Relaxed structures: Ba2MgB2O6

The amount of Si in Ba2MgB2O6 was varied, by putting it in place of one B atom in cells of 44 and 22 atoms. In each cell the atoms and the lattice relaxed.

Ba2MgB2O6 (R-3m), relaxed in PBEsol (VASP):
{"group": "R-3m", "cell": {"a": 5.331, "c": 16.344}, "sites": [["B", "6c", 0, 0, 0.4111], ["Ba", "6c", 0, 0, 0.2235], ["Mg", "3a", 0, 0, 0], ["O", "18h", 0.032, 0.516, 0.2564]]}

Si substituting for B in Ba2MgB2O6 (R-3m), 12.5% Si, spin-polarized, relaxed in PBEsol (VASP):
{"group": "R3m", "cell": {"a": 10.766, "c": 16.244}, "sites": [["B", "3a", 0, 0, 0.4232], ["B", "9b", 0.0005, 0.5003, 0.4118], ["B", "9b", 0.0006, 0.5003, 0.5892], ["Ba", "3a", 0, 0, 0.2333], ["Ba", "3a", 0, 0, 0.7691], ["Ba", "9b", 0.0029, 0.5015, 0.7761], ["Ba", "9b", 0.1722, 0.3445, 0.5571], ["Mg", "3a", 0, 0, 0.0017], ["Mg", "9b", 0.0045, 0.5022, 0.0013], ["O", "9b", 0.076, 0.1519, 0.4101], ["O", "9b", 0.0913, 0.1826, 0.9235], ["O", "9b", 0.1672, 0.0836, 0.5887], ["O", "9b", 0.1844, 0.0922, 0.0763], ["O", "18c", 0.0169, 0.2579, 0.7444], ["O", "18c", 0.0916, 0.4068, 0.9239], ["Si", "3a", 0, 0, 0.5607]]}

Si substituting for B in Ba2MgB2O6 (R-3m), 12.5% Si, spin-polarized, relaxed in r2SCAN (VASP):
{"group": "R3m", "cell": {"a": 10.805, "c": 16.417}, "sites": [["B", "3a", 0, 0, 0.4219], ["B", "9b", 0.0004, 0.5002, 0.4107], ["B", "9b", 0.0005, 0.5003, 0.5903], ["Ba", "3a", 0, 0, 0.2333], ["Ba", "3a", 0, 0, 0.7688], ["Ba", "9b", 0.0028, 0.5014, 0.776], ["Ba", "9b", 0.1724, 0.3447, 0.5569], ["Mg", "3a", 0, 0, 0.0016], ["Mg", "9b", 0.0046, 0.5023, 0.0012], ["O", "9b", 0.0755, 0.151, 0.4094], ["O", "9b", 0.0918, 0.1835, 0.9245], ["O", "9b", 0.1659, 0.0829, 0.5898], ["O", "9b", 0.1852, 0.0926, 0.0752], ["O", "18c", 0.0178, 0.2584, 0.7434], ["O", "18c", 0.092, 0.4064, 0.9249], ["Si", "3a", 0, 0, 0.5627]]}

Si substituting for B in Ba2MgB2O6 (R-3m), 25% Si, spin-polarized, relaxed in PBEsol (VASP):
22
Lattice="-5.437 0 0 2.7185 -4.7086 0 -2.7185 -1.5695 10.7285" pbc="T T T"
Mg -2.719 -4.709 0.082
O -2.719 -2.966 1.253
B -2.719 -1.57 1.282
O -3.928 -0.871 1.253
O -1.509 -0.871 1.253
Ba 0 -3.139 1.766
Ba -2.719 -4.709 3.769
O 0 -4.881 4.131
O -3.929 -2.268 4.131
O -1.508 -2.268 4.131
B -2.719 -1.57 4.093
Mg -5.437 -3.139 5.379
O -3.95 -3.998 6.596
O -1.487 -3.998 6.596
O -5.437 -1.422 6.596
B -2.719 -4.709 6.816
Ba -2.719 -1.57 7.031
Si -2.719 -4.709 9.033
Ba -5.437 -3.139 9.001
O -4.064 -5.486 9.485
O -1.373 -5.486 9.485
O -2.719 -3.155 9.485

Si substituting for B in Ba2MgB2O6 (R-3m), 25% Si, spin-polarized, relaxed in r2SCAN (VASP):
22
Lattice="-5.4568 0 0 2.7284 -4.7258 0 -2.7284 -1.5753 10.8355" pbc="T T T"
Mg -2.728 -4.726 0.073
O -2.728 -2.969 1.246
O -3.935 -0.879 1.246
O -1.522 -0.879 1.246
B -2.728 -1.575 1.274
Ba 0 -3.151 1.779
Ba -2.728 -4.726 3.804
B -2.728 -1.575 4.149
O 0 -4.907 4.188
O -3.936 -2.272 4.188
O -1.521 -2.272 4.188
Mg -5.457 -3.151 5.438
O -3.957 -4.017 6.655
O -1.5 -4.017 6.655
O -5.457 -1.418 6.655
B -2.728 -4.726 6.87
Ba -2.728 -1.575 7.097
Ba -5.457 -3.151 9.082
Si -2.728 -4.726 9.156
O -4.069 -5.5 9.596
O -1.388 -5.5 9.596
O -2.728 -3.178 9.596
